Relaxed structures: GaAl2Sb3

Hydrostatic pressure was applied to GaAl2Sb3. The atoms and the lattice relaxed at each pressure.

GaAl2Sb3 (P3m1), relaxed in r2SCAN (VASP):
{"group": "P3m1", "cell": {"a": 4.362, "c": 10.678}, "sites": [["Al", "1b", "1/3", "2/3", 0.0005], ["Al", "1c", "2/3", "1/3", 0.6657], ["Ga", "1a", 0, 0, 0.3335], ["Sb", "1a", 0, 0, 0.5825], ["Sb", "1b", "1/3", "2/3", 0.251], ["Sb", "1c", "2/3", "1/3", 0.9167]]}

GaAl2Sb3 (P3m1), relaxed in LDA (GPAW):
{"group": "P3m1", "cell": {"a": 4.301, "c": 10.527}, "sites": [["Al", "1b", "1/3", "2/3", 0.0006], ["Al", "1c", "2/3", "1/3", 0.6656], ["Ga", "1a", 0, 0, 0.3335], ["Sb", "1a", 0, 0, 0.5823], ["Sb", "1b", "1/3", "2/3", 0.2513], ["Sb", "1c", "2/3", "1/3", 0.9167]]}

GaAl2Sb3 (P3m1), relaxed in SCAN+rVV10 (VASP):
{"group": "P3m1", "cell": {"a": 4.343, "c": 10.635}, "sites": [["Al", "1b", "1/3", "2/3", 0.0003], ["Al", "1c", "2/3", "1/3", 0.6652], ["Ga", "1a", 0, 0, 0.3345], ["Sb", "1a", 0, 0, 0.5825], ["Sb", "1b", "1/3", "2/3", 0.2513], ["Sb", "1c", "2/3", "1/3", 0.9162]]}

GaAl2Sb3 (P3m1), at 2 GPa, relaxed in r2SCAN (VASP):
{"group": "P3m1", "cell": {"a": 4.314, "c": 10.559}, "sites": [["Al", "1b", "1/3", "2/3", 0.0006], ["Al", "1c", "2/3", "1/3", 0.6657], ["Ga", "1a", 0, 0, 0.3334], ["Sb", "1a", 0, 0, 0.5825], ["Sb", "1b", "1/3", "2/3", 0.2511], ["Sb", "1c", "2/3", "1/3", 0.9167]]}

GaAl2Sb3 (P3m1), at 2 GPa, relaxed in LDA (GPAW):
{"group": "P3m1", "cell": {"a": 4.255, "c": 10.414}, "sites": [["Al", "1b", "1/3", "2/3", 0.0007], ["Al", "1c", "2/3", "1/3", 0.6656], ["Ga", "1a", 0, 0, 0.3334], ["Sb", "1a", 0, 0, 0.5823], ["Sb", "1b", "1/3", "2/3", 0.2513], ["Sb", "1c", "2/3", "1/3", 0.9167]]}

GaAl2Sb3 (P3m1), at 2 GPa, relaxed in SCAN+rVV10 (VASP):
{"group": "P3m1", "cell": {"a": 4.295, "c": 10.523}, "sites": [["Al", "1b", "1/3", "2/3", 0.0007], ["Al", "1c", "2/3", "1/3", 0.6653], ["Ga", "1a", 0, 0, 0.3341], ["Sb", "1a", 0, 0, 0.5822], ["Sb", "1b", "1/3", "2/3", 0.2514], ["Sb", "1c", "2/3", "1/3", 0.9163]]}

GaAl2Sb3 (P3m1), at 4 GPa, relaxed in r2SCAN (VASP):
{"group": "P3m1", "cell": {"a": 4.272, "c": 10.457}, "sites": [["Al", "1b", "1/3", "2/3", 0.0006], ["Al", "1c", "2/3", "1/3", 0.6657], ["Ga", "1a", 0, 0, 0.3335], ["Sb", "1a", 0, 0, 0.5824], ["Sb", "1b", "1/3", "2/3", 0.2512], ["Sb", "1c", "2/3", "1/3", 0.9166]]}

GaAl2Sb3 (P3m1), at 4 GPa, relaxed in LDA (GPAW):
{"group": "P3m1", "cell": {"a": 4.215, "c": 10.315}, "sites": [["Al", "1b", "1/3", "2/3", 0.0007], ["Al", "1c", "2/3", "1/3", 0.6657], ["Ga", "1a", 0, 0, 0.3334], ["Sb", "1a", 0, 0, 0.5823], ["Sb", "1b", "1/3", "2/3", 0.2514], ["Sb", "1c", "2/3", "1/3", 0.9167]]}

GaAl2Sb3 (P3m1), at 4 GPa, relaxed in SCAN+rVV10 (VASP):
{"group": "P3m1", "cell": {"a": 4.257, "c": 10.42}, "sites": [["Al", "1b", "1/3", "2/3", 0.0008], ["Al", "1c", "2/3", "1/3", 0.6655], ["Ga", "1a", 0, 0, 0.3333], ["Sb", "1a", 0, 0, 0.5821], ["Sb", "1b", "1/3", "2/3", 0.2516], ["Sb", "1c", "2/3", "1/3", 0.9167]]}

GaAl2Sb3 (P3m1), at 6 GPa, relaxed in r2SCAN (VASP):
{"group": "P3m1", "cell": {"a": 4.234, "c": 10.366}, "sites": [["Al", "1b", "1/3", "2/3", 0.0007], ["Al", "1c", "2/3", "1/3", 0.6657], ["Ga", "1a", 0, 0, 0.3334], ["Sb", "1a", 0, 0, 0.5823], ["Sb", "1b", "1/3", "2/3", 0.2513], ["Sb", "1c", "2/3", "1/3", 0.9166]]}

GaAl2Sb3 (P3m1), at 6 GPa, relaxed in PBEsol (VASP):
{"group": "P3m1", "cell": {"a": 4.22, "c": 10.328}, "sites": [["Al", "1b", "1/3", "2/3", 0.0009], ["Al", "1c", "2/3", "1/3", 0.6657], ["Ga", "1a", 0, 0, 0.3332], ["Sb", "1a", 0, 0, 0.582], ["Sb", "1b", "1/3", "2/3", 0.2516], ["Sb", "1c", "2/3", "1/3", 0.9167]]}

GaAl2Sb3 (P3m1), at 6 GPa, relaxed in LDA (GPAW):
{"group": "P3m1", "cell": {"a": 4.179, "c": 10.228}, "sites": [["Al", "1b", "1/3", "2/3", 0.0007], ["Al", "1c", "2/3", "1/3", 0.6657], ["Ga", "1a", 0, 0, 0.3333], ["Sb", "1a", 0, 0, 0.5823], ["Sb", "1b", "1/3", "2/3", 0.2514], ["Sb", "1c", "2/3", "1/3", 0.9167]]}

GaAl2Sb3 (P3m1), at 6 GPa, relaxed in SCAN+rVV10 (VASP):
{"group": "P3m1", "cell": {"a": 4.219, "c": 10.337}, "sites": [["Al", "1b", "1/3", "2/3", 0.0008], ["Al", "1c", "2/3", "1/3", 0.6654], ["Ga", "1a", 0, 0, 0.3338], ["Sb", "1a", 0, 0, 0.5821], ["Sb", "1b", "1/3", "2/3", 0.2516], ["Sb", "1c", "2/3", "1/3", 0.9164]]}

GaAl2Sb3 (P3m1), at 8 GPa, relaxed in r2SCAN (VASP):
{"group": "P3m1", "cell": {"a": 4.201, "c": 10.285}, "sites": [["Al", "1b", "1/3", "2/3", 0.0007], ["Al", "1c", "2/3", "1/3", 0.6657], ["Ga", "1a", 0, 0, 0.3333], ["Sb", "1a", 0, 0, 0.5823], ["Sb", "1b", "1/3", "2/3", 0.2513], ["Sb", "1c", "2/3", "1/3", 0.9166]]}

GaAl2Sb3 (P3m1), at 8 GPa, relaxed in PBEsol (VASP):
{"group": "P3m1", "cell": {"a": 4.186, "c": 10.245}, "sites": [["Al", "1b", "1/3", "2/3", 0.0009], ["Al", "1c", "2/3", "1/3", 0.6657], ["Ga", "1a", 0, 0, 0.3331], ["Sb", "1a", 0, 0, 0.5819], ["Sb", "1b", "1/3", "2/3", 0.2517], ["Sb", "1c", "2/3", "1/3", 0.9167]]}

GaAl2Sb3 (P3m1), at 8 GPa, relaxed in LDA (GPAW):
{"group": "P3m1", "cell": {"a": 4.147, "c": 10.149}, "sites": [["Al", "1b", "1/3", "2/3", 0.0007], ["Al", "1c", "2/3", "1/3", 0.6657], ["Ga", "1a", 0, 0, 0.3333], ["Sb", "1a", 0, 0, 0.5823], ["Sb", "1b", "1/3", "2/3", 0.2513], ["Sb", "1c", "2/3", "1/3", 0.9167]]}

GaAl2Sb3 (P3m1), at 8 GPa, relaxed in SCAN+rVV10 (VASP):
{"group": "P3m1", "cell": {"a": 4.186, "c": 10.259}, "sites": [["Al", "1b", "1/3", "2/3", 0.0009], ["Al", "1c", "2/3", "1/3", 0.6654], ["Ga", "1a", 0, 0, 0.3338], ["Sb", "1a", 0, 0, 0.582], ["Sb", "1b", "1/3", "2/3", 0.2516], ["Sb", "1c", "2/3", "1/3", 0.9163]]}
